Relaxed structures: Sr2Mg2ZnAu3Ga4

In Sr2Mg2ZnAu3Ga4, every Ga atom was replaced by Al or In. Each began in the structure of Sr2Mg2ZnAu3Ga4, and the atoms and the lattice relaxed within its symmetry.

Sr2Mg2ZnAu3Ga4 (Cm), relaxed in PBEsol (VASP):
{"group": "Cm", "cell": {"a": 16.585, "b": 4.422, "c": 7.67, "beta": 117.53}, "sites": [["Au", "2a", 0.1543, 0, 0.4879], ["Au", "2a", 0.1598, 0.5, 0.9928], ["Au", "2a", 0.3426, 0.5, 0.5085], ["Ga", "2a", 0.1441, 0.5, 0.3096], ["Ga", "2a", 0.1504, 0, 0.8176], ["Ga", "2a", 0.3499, 0, 0.6884], ["Ga", "2a", 0.3521, 0.5, 0.1812], ["Mg", "2a", 0.2473, 0.5, 0.7437], ["Mg", "2a", 0.2492, 0, 0.253], ["Sr", "2a", 0.0006, 0, 0.9949], ["Sr", "2a", 0.4999, 0, 0.5055], ["Zn", "2a", 0.3495, 0, 0.017]]}

Sr2Mg2ZnAu3Al4 (Cm), relaxed in PBEsol (VASP):
{"group": "Cm", "cell": {"a": 16.718, "b": 4.442, "c": 7.707, "beta": 117.41}, "sites": [["Al", "2a", 0.152, 0.5, 0.3181], ["Al", "2a", 0.1546, 0, 0.8211], ["Al", "2a", 0.3428, 0, 0.677], ["Al", "2a", 0.345, 0.5, 0.1787], ["Au", "2a", 0.1541, 0, 0.4878], ["Au", "2a", 0.1581, 0.5, 0.9903], ["Au", "2a", 0.3435, 0.5, 0.5111], ["Mg", "2a", 0.2481, 0.5, 0.7473], ["Mg", "2a", 0.2486, 0, 0.2495], ["Sr", "2a", 0.0003, 0, 0.9956], ["Sr", "2a", 0.4998, 0, 0.5042], ["Zn", "2a", 0.353, 0, 0.0194]]}

Sr2Mg2ZnAu3In4 (Cm), relaxed in PBEsol (VASP):
{"group": "Cm", "cell": {"a": 16.956, "b": 4.672, "c": 8.085, "beta": 118.38}, "sites": [["Au", "2a", 0.1522, 0, 0.4848], ["Au", "2a", 0.1585, 0.5, 0.9916], ["Au", "2a", 0.3415, 0.5, 0.5068], ["In", "2a", 0.1354, 0.5, 0.3005], ["In", "2a", 0.1532, 0, 0.8204], ["In", "2a", 0.3503, 0, 0.6913], ["In", "2a", 0.3544, 0.5, 0.182], ["Mg", "2a", 0.2444, 0.5, 0.7346], ["Mg", "2a", 0.2477, 0, 0.2569], ["Sr", "2a", 0.0001, 0, 0.9876], ["Sr", "2a", 0.4995, 0, 0.5114], ["Zn", "2a", 0.3627, 0, 0.0321]]}

Sr2Mg2ZnAu3Al4 (Cm), held on the lattice of Sr2Mg2ZnAu3Ga4, relaxed in r2SCAN (VASP):
{"group": "Cm", "cell": {"a": 16.791, "b": 4.435, "c": 7.689, "beta": 117.25}, "sites": [["Al", "2a", 0.1543, 0.5, 0.3205], ["Al", "2a", 0.157, 0, 0.8233], ["Al", "2a", 0.3414, 0, 0.6759], ["Al", "2a", 0.3434, 0.5, 0.177], ["Au", "2a", 0.1538, 0, 0.4871], ["Au", "2a", 0.1577, 0.5, 0.9899], ["Au", "2a", 0.3437, 0.5, 0.5115], ["Mg", "2a", 0.2484, 0.5, 0.7476], ["Mg", "2a", 0.2489, 0, 0.2497], ["Sr", "2a", 0.0004, 0, 0.9959], ["Sr", "2a", 0.4999, 0, 0.5042], ["Zn", "2a", 0.3511, 0, 0.0174]]}

Sr2Mg2ZnAu3Al4 (Cm), held on the lattice of Sr2Mg2ZnAu3Ga4, relaxed in PBEsol (VASP):
{"group": "Cm", "cell": {"a": 16.585, "b": 4.422, "c": 7.67, "beta": 117.53}, "sites": [["Al", "2a", 0.1513, 0.5, 0.3174], ["Al", "2a", 0.1545, 0, 0.821], ["Al", "2a", 0.3432, 0, 0.6779], ["Al", "2a", 0.3457, 0.5, 0.1788], ["Au", "2a", 0.1533, 0, 0.4868], ["Au", "2a", 0.1575, 0.5, 0.9897], ["Au", "2a", 0.3439, 0.5, 0.5114], ["Mg", "2a", 0.2483, 0.5, 0.7476], ["Mg", "2a", 0.2488, 0, 0.2496], ["Sr", "2a", 0.0002, 0, 0.9953], ["Sr", "2a", 0.4998, 0, 0.5044], ["Zn", "2a", 0.3535, 0, 0.0201]]}
